Relaxed structures: NaLiNb2O6

In NaLiNb2O6, one Nb atom in 8 (site 1 of 2) was replaced by Sn, Hf or W. All runs used one cell of 40 atoms, in which the atoms and the lattice relaxed.

Sn substituting for Nb (site 1 of 2) in NaLiNb2O6 (R3), 1 in 8, relaxed in PBE (VASP):
{"group": "R3", "cell": {"a": 10.831, "c": 14.013}, "sites": [["Li", "3a", 0, 0, 0.7082], ["Li", "9b", 0.1634, 0.3341, 0.0458], ["Na", "3a", 0, 0, 0.2395], ["Na", "9b", 0.1664, 0.335, 0.5715], ["Nb", "3a", 0, 0, 0.4959], ["Nb", "9b", 0.0079, 0.5063, 0.4998], ["Nb", "9b", 0.1661, 0.8312, 0.3337], ["O", "9b", 0.0322, 0.1671, 0.4325], ["O", "9b", 0.0341, 0.6693, 0.4332], ["O", "9b", 0.0467, 0.3797, 0.934], ["O", "9b", 0.0527, 0.8727, 0.9344], ["O", "9b", 0.124, 0.6715, 0.9364], ["O", "9b", 0.1352, 0.4674, 0.4311], ["O", "9b", 0.1615, 0.1207, 0.6021], ["O", "9b", 0.1699, 0.0321, 0.1018], ["Sn", "3a", 0, 0, 0.013]]}

Hf substituting for Nb (site 1 of 2) in NaLiNb2O6 (R3), 1 in 8, spin-polarized, relaxed in PBE (VASP):
{"group": "R3", "cell": {"a": 10.831, "c": 14.05}, "sites": [["Hf", "3a", 0, 0, 0.013], ["Li", "3a", 0, 0, 0.7078], ["Li", "9b", 0.1614, 0.3353, 0.0452], ["Na", "3a", 0, 0, 0.2411], ["Na", "9b", 0.1675, 0.3357, 0.5703], ["Nb", "3a", 0, 0, 0.4956], ["Nb", "9b", 0.0074, 0.5053, 0.4991], ["Nb", "9b", 0.1661, 0.8307, 0.3335], ["O", "9b", 0.0323, 0.1671, 0.4322], ["O", "9b", 0.0347, 0.669, 0.4332], ["O", "9b", 0.046, 0.3787, 0.9349], ["O", "9b", 0.0554, 0.8763, 0.9347], ["O", "9b", 0.1234, 0.6714, 0.9363], ["O", "9b", 0.1359, 0.4678, 0.4312], ["O", "9b", 0.1614, 0.1208, 0.6018], ["O", "9b", 0.1695, 0.0312, 0.1035]]}

W substituting for Nb (site 1 of 2) in NaLiNb2O6 (R3), 1 in 8, relaxed in PBE (VASP):
{"group": "R3", "cell": {"a": 10.803, "c": 13.884}, "sites": [["Li", "3a", 0, 0, 0.7105], ["Li", "9b", 0.1713, 0.8227, 0.0483], ["Na", "3a", 0, 0, 0.2403], ["Na", "9b", 0.1646, 0.3362, 0.5747], ["Nb", "3a", 0, 0, 0.497], ["Nb", "9b", 0.0025, 0.5047, 0.5024], ["Nb", "9b", 0.1679, 0.8313, 0.3364], ["O", "9b", 0.0021, 0.2053, 0.763], ["O", "9b", 0.0269, 0.1653, 0.4326], ["O", "9b", 0.0354, 0.6737, 0.4354], ["O", "9b", 0.0493, 0.8829, 0.9324], ["O", "9b", 0.0511, 0.3825, 0.9314], ["O", "9b", 0.1246, 0.6729, 0.937], ["O", "9b", 0.1611, 0.1212, 0.6031], ["O", "9b", 0.1652, 0.0447, 0.0931], ["W", "3a", 0, 0, 0.0081]]}
